RhAgRu6 (P2/m)

RhAgRu6 was built from CoAgCu6 (P2/m; itself made from Cu by substitution) by replacing Cu by Ru, then replacing Co by Rh.

We optimised the atoms and lattice with plane-wave PBEsol, keeping the symmetry. For comparison we relaxed it with the machine-learned potential MACE-MPA-0.

Computing times, on virtual CPUs of a shared AMD EPYC server
Method | k-points | One run
PBEsol | 8×14×4 | 88 s on 1 CPU
r2SCAN | 8×14×4 | 71 s on 1 CPU
MACE-MPA-0 | n/a | under 1 s on 1 CPU
One run is the wall time to compute the 8-atom cell from scratch, at fixed geometry with those k-points, plus any analysis of its bands, orbitals and charges, which differs between methods.

The density of states is a broadened average over interpolated bands, and can be 20% or more from the value at the Fermi level itself.

The crystal is monoclinic (P2/m). Its primitive cell in POSCAR format:
RhAgRu6
1.0
4.6519 0 -0.0018
0 2.6814 0
-1.5536 0 8.8221
Rh Ru Ag
1 6 1
Direct
0.5 0.5 0
0.7403 0.5 0.7384
0.5 0 0.5
0.2597 0.5 0.2616
0.2575 0 0.7433
0 0.5 0.5
0.7425 0 0.2567
0 0 0

At 0 K, PBEsol finds no imaginary vibration at the zone centre. In PBEsol it is unstable against its elements.

Formation energy (eV/atom): PBEsol gives 0.225, MACE-MPA-0 gives 0.235
Volume per atom (Å³): PBEsol gives 13.75, MACE-MPA-0 gives 14.34
Bulk modulus (GPa): PBEsol gives 289, MACE-MPA-0 gives 263
Density of states at E_F (states/eV per atom): PBEsol gives 1.05
Shear modulus (GPa): PBEsol gives 158, MACE-MPA-0 gives 143
Debye temperature from elasticity (K): PBEsol gives 495, MACE-MPA-0 gives 473
Highest phonon at Γ (cm⁻¹): PBEsol gives 263, MACE-MPA-0 gives 229

It has no band gap in PBEsol, and the states at the Fermi level are mainly Ru d.